Tetragonal PbCdGeS4 from first principles

PbCdGeS4 was derived from PbCdGeTe4 (I-4; itself made from CdAl2Te4 by substitution) by replacing Te by S.

Method
PBEsol: plane-wave DFT (VASP), gave the structure
PBE0@PBE: hybrid DFT (GPAW), at the PBEsol geometry
PET-MAD-S 1.6: machine-learned potential, relaxed for itself
GLLB-SC: DFT with a model potential (GPAW), at the PBEsol geometry

Computing times, on virtual CPUs of a shared server
Method | k-points | One run
PBEsol (VASP) | 5×5×5 | not given
GLLB-SC (GPAW) | 5×5×5 | 2.7 min on 2 CPUs
PBE0@PBE (GPAW) | 3×3×3 | 2.4 min on 2 CPUs
PET-MAD-S 1.6 | n/a | under 1 s on 1 CPU
One run is the wall time to compute the 7-atom cell from scratch, at fixed geometry with those k-points, plus any analysis of its bands, orbitals and charges, which differs between methods.

A machine-learned potential finds that this structure, once disturbed, distorts and gains at least 15 meV per atom. The PBE0@PBE k-mesh misses a band edge, which was reached by a step of 0.50 eV along the PBEsol bands. Spin-orbit coupling is left out of the properties listed below, though the crystal holds Pb. The formation energy's elemental references include the S8 molecule. In PBEsol, the valence edge lies off the points of symmetry and was only roughly located, which at times puts the hole mass 10% or more off.

Structure
Tetragonal, I-4 (No. 82), with a = 6.551 Å, c = 8.867 Å
Ge 2d (1/2, 0, 1/4)
Cd 2a (0, 0, 0)
S 8g (0.302, 0.241, 0.350)
Pb 2b (0, 0, 1/2)

Cd has 4 S at 2.52 Å; Ge has 4 S at 2.23 Å; Pb has 4 S at 2.86 Å.

Properties
Property | Method and value
Band gap (eV) | PBEsol gives 1.96, PBE0@PBE gives 3.52, GLLB-SC gives 3.39
Formation energy (eV/atom) | PBEsol gives −0.418, PET-MAD-S 1.6 gives −0.569
Volume per atom (Å³) | PBEsol gives 27.18, PET-MAD-S 1.6 gives 28.36
Harmonic-mean electron mass (m_e) | PBEsol gives 1.143, GLLB-SC gives 1.081
Harmonic-mean hole mass (m_e) | PBEsol gives 0.91, GLLB-SC gives 0.98

In PBEsol the gap is indirect; the valence edge is mainly S p; the conduction edge is mainly Pb p, S p and Ge s.

Stability
At 0 K, PET-MAD-S 1.6 finds almost no stiffness against one strain.